Crystal record: Mg2SnS3 (P-3m1)

Mg2SnS3 was derived from Cd2SnS3 (P-3m1; itself made from CdS by substitution) by replacing Cd by Mg.

PBEsol: plane-wave DFT (our DFT code), gave the structure
HSE06: hybrid DFT (VASP), at the PBEsol geometry
PET-OMat-S: machine-learned potential, relaxed for itself

Computing times, on virtual CPUs of a shared Intel Xeon (Granite Rapids) server
Method | k-points | One run
PBEsol (our DFT code) | 11×11×4 | 35 s on 1 CPU
HSE06 (VASP) | 6×6×2 | not given
PET-OMat-S | n/a | under 1 s on 1 CPU
One run is the wall time to compute the 6-atom cell from scratch, at fixed geometry with those k-points, plus any analysis of its bands, orbitals and charges, which differs between methods.

The formation energy's elemental references include the S8 molecule.

Property | Method and value
Band gap (eV) | PBEsol gives 0.95, HSE06 gives 1.55
Formation energy (eV/atom) | PBEsol gives −1.102, PET-OMat-S gives −1.043
Volume per atom (Å³) | PBEsol gives 19.66, PET-OMat-S gives 20.30
Bulk modulus (GPa) | PBEsol gives 71, PET-OMat-S gives 64
Harmonic-mean electron mass (m_e) | PBEsol gives 0.377
Harmonic-mean hole mass (m_e) | PBEsol gives 0.44
Shear modulus (GPa) | PBEsol gives 40, PET-OMat-S gives 39
Debye temperature from elasticity (K) | PBEsol gives 401, PET-OMat-S gives 401
Highest TO phonon at Γ (cm⁻¹) | PBEsol gives 343, PET-OMat-S gives 338

In PBEsol the gap is indirect; the valence edge is mainly S p and Sn s; the conduction edge is mainly Sn p and S p.

At 0 K, PBEsol finds no imaginary vibration at the zone centre.

The crystal is trigonal (P-3m1). Its primitive cell in POSCAR format:
Mg2SnS3
1.0
1.8941 -3.2806 0
1.8941 3.2806 0
0 0 9.492
S Mg Sn
3 2 1
Direct
0 0 0.5
0.3333 0.6667 0.1942
0.6667 0.3333 0.8058
0.3333 0.6667 0.655
0.6667 0.3333 0.345
0 0 0

Mg has 6 S at 2.61 to 2.64 Å; Sn has 6 S at 2.86 Å.